Computed properties of C4MnNS5 (C2/c)

C4MnNS5 was built from C4MnNO5 (C2/c) by replacing O by S.

Structure relaxed by rVV10 in a DFT program. Also run on that structure: the hybrid HSE06+D3(BJ).

Computing times, on virtual CPUs of a shared AMD EPYC server
Method | k-points | One run
rVV10 | 3×3×2 | 40 s on 1 CPU
HSE06+D3(BJ) | 3×3×2 | 76 s on 2 CPUs
One run is the wall time to compute the 22-atom cell from scratch, at fixed geometry with those k-points, plus any analysis of its bands, orbitals and charges, which differs between methods.

The properties listed below are for a state with no moment on Mn. The formation energy's elemental references include diamond-cubic C, antiferromagnetic fcc Mn and the S8 molecule.

The crystal is monoclinic, C2/c (No. 15), with a = 12.609 Å, b = 6.920 Å, c = 11.320 Å, β = 100.8°. Its sites are C 8f (0.0653, 0.189, 0.3925), 8f (0.1227, 0.159, 0.1977); N 4e (0, 0.168, 3/4); S 4e (0, 0.609, 1/4), 8f (0.1183, 0.707, 0.0104), 8f (0.2237, 0.241, 0.1541); Mn 4e (0, 0.078, 1/4). Mn has 4 C at 1.84 and 1 N at 1.70 Å.

Property | Method and value
Band gap (eV) | rVV10 gives 1.20, HSE06+D3(BJ) gives 1.90
Formation energy (eV/atom) | rVV10 gives 0.448
Volume per atom (Å³) | rVV10 gives 22.05
Harmonic-mean electron mass (m_e) | rVV10 gives 2.042, HSE06+D3(BJ) gives 2.001
Harmonic-mean hole mass (m_e) | rVV10 gives 2.57, HSE06+D3(BJ) gives 2.71

In rVV10 the gap is indirect; the valence edge is mainly S p and Mn d; the conduction edge is mainly S p, C p and N p. r2SCAN+D3(BJ) in a DFT program has no result, as its relaxation didn't settle in 14 steps.

In rVV10 it is unstable against its elements.